Relaxed structures: BAlN2

Biaxial strain was applied to BAlN2 in the (001) plane. Positive strain is tensile. Indices refer to the conventional cell of the ordered crystal (P-4m2). The atoms and the rest of the lattice relaxed, so that the only stress is the imposed one.

BAlN2 (P-4m2), -0.5% biaxial strain in the (001) plane, relaxed in PBEsol (GPAW):
{"group": "P-4m2", "cell": {"a": 2.783, "c": 4.149}, "sites": [["Al", "1c", 0.5, 0.5, 0.5], ["B", "1a", 0, 0, 0], ["N", "2g", 0, 0.5, 0.208]]}

BAlN2 (P-4m2), -1% biaxial strain in the (001) plane, relaxed in PBEsol (GPAW):
{"group": "P-4m2", "cell": {"a": 2.769, "c": 4.162}, "sites": [["Al", "1c", 0.5, 0.5, 0.5], ["B", "1a", 0, 0, 0], ["N", "2g", 0, 0.5, 0.2078]]}

BAlN2 (P-4m2), -1.5% biaxial strain in the (001) plane, relaxed in PBEsol (GPAW):
{"group": "P-4m2", "cell": {"a": 2.755, "c": 4.176}, "sites": [["Al", "1c", 0.5, 0.5, 0.5], ["B", "1a", 0, 0, 0], ["N", "2g", 0, 0.5, 0.2076]]}

BAlN2 (P-4m2), -1.5% biaxial strain in the (001) plane, other dimensions held, relaxed in PBEsol (GPAW):
{"group": "P-4m2", "cell": {"a": 2.755, "c": 4.135}, "sites": [["Al", "1c", 0.5, 0.5, 0.5], ["B", "1a", 0, 0, 0], ["N", "2g", 0, 0.5, 0.2076]]}
